Monoclinic Ti5Al3N8 from first principles

Ti5Al3N8 was modelled from Sc5Al3N8 (C2/m; itself made from ScN by substitution) by replacing Sc by Ti.

How was it computed?
r2SCAN: meta-GGA DFT (VASP), gave the structure
PET-OMat-S: machine-learned potential, relaxed for itself

Computing times, on virtual CPUs of a shared Intel Xeon server
Method | k-points | One run
r2SCAN (VASP) | 6×6×6 | 4.5 min on 6 CPUs
PET-OMat-S | n/a | under 1 s on 1 CPU
One run is the wall time to compute the 16-atom cell from scratch, at fixed geometry with those k-points, plus any analysis of its bands, orbitals and charges, which differs between methods.

The density of states is a broadened average over interpolated bands, and can be 20% or more from the value at the Fermi level itself.

Where are the atoms?
data_Ti5Al3N8
_symmetry_space_group_name_H-M 'C2/m'
_symmetry_Int_Tables_number 12
_cell_length_a 10.301
_cell_length_b 5.868
_cell_length_c 5.1
_cell_angle_alpha 90
_cell_angle_beta 109.15
_cell_angle_gamma 90
loop_
_atom_site_label
_atom_site_fract_x
_atom_site_fract_y
_atom_site_fract_z
N1 0.3816 0.242 0.2495
N2 0.1169 0 0.2322
N3 0.6162 0 0.2471
Al1 0 0.2539 0
Al2 0 0.5 0.5
Ti1 0.2487 0 0.0098
Ti2 0.25 0.25 0.5
Ti3 0 0 0.5

What does the calculation predict?
Method | Formation energy (eV/atom) | Volume per atom (Å³) | Bulk modulus (GPa) | Density of states within 0.4 eV of E_F (states/eV per atom)
r2SCAN | −1.697 | 9.10 | n/a | 0.31
PET-OMat-S | −1.493 | 9.24 | 259 | n/a

It has no band gap in r2SCAN, and the states at the Fermi level are mainly Ti d.

What is known of its stability?
At 0 K, PET-OMat-S finds no imaginary vibration in a supercell of 32 atoms.